Relaxed structures: Ag2CuSn

In Ag2CuSn, every Cu atom was replaced by Pd or Au. Each began in the structure of Ag2CuSn, and the atoms and the lattice relaxed within its symmetry.

Ag2CuSn (P3m1), unstable to distortion according to a learned potential, relaxed in PBEsol (GPAW):
{"group": "P3m1", "cell": {"a": 3.037, "c": 8.762}, "sites": [["Ag", "1a", 0, 0, 0.7399], ["Ag", "1b", "1/3", "2/3", 0.4843], ["Cu", "1a", 0, 0, 0.2576], ["Sn", "1b", "1/3", "2/3", 0.0183]]}

Ag2CuSn (P3m1), unstable to distortion according to a learned potential, relaxed in SCAN (VASP):
{"group": "P3m1", "cell": {"a": 3.064, "c": 8.774}, "sites": [["Ag", "1a", 0, 0, 0.7379], ["Ag", "1b", "1/3", "2/3", 0.4828], ["Cu", "1a", 0, 0, 0.2581], ["Sn", "1b", "1/3", "2/3", 0.0212]]}

Ag2AuSn (P3m1), relaxed in PBEsol (GPAW):
{"group": "P3m1", "cell": {"a": 3.031, "c": 9.479}, "sites": [["Ag", "1a", 0, 0, 0.7355], ["Ag", "1b", "1/3", "2/3", 0.5008], ["Au", "1a", 0, 0, 0.2615], ["Sn", "1b", "1/3", "2/3", 0.0023]]}

Ag2AuSn (P3m1), relaxed in SCAN (VASP):
{"group": "P3m1", "cell": {"a": 3.052, "c": 9.528}, "sites": [["Ag", "1a", 0, 0, 0.7321], ["Ag", "1b", "1/3", "2/3", 0.4986], ["Au", "1a", 0, 0, 0.2617], ["Sn", "1b", "1/3", "2/3", 0.0076]]}

Ag2PdSn (P3m1), held on the lattice of Ag2CuSn, relaxed in PBEsol (GPAW):
{"group": "P3m1", "cell": {"a": 3.037, "c": 8.762}, "sites": [["Ag", "1a", 0, 0, 0.7454], ["Ag", "1b", "1/3", "2/3", 0.4941], ["Pd", "1a", 0, 0, 0.2465], ["Sn", "1b", "1/3", "2/3", 0.0141]]}

Ag2PdSn (P3m1), held on the lattice of Ag2CuSn, relaxed in LDA (SIESTA):
{"group": "P3m1", "cell": {"a": 2.989, "c": 8.818}, "sites": [["Ag", "1a", 0, 0, 0.7429], ["Ag", "1b", "1/3", "2/3", 0.4929], ["Pd", "1a", 0, 0, 0.2493], ["Sn", "1b", "1/3", "2/3", 0.0149]]}
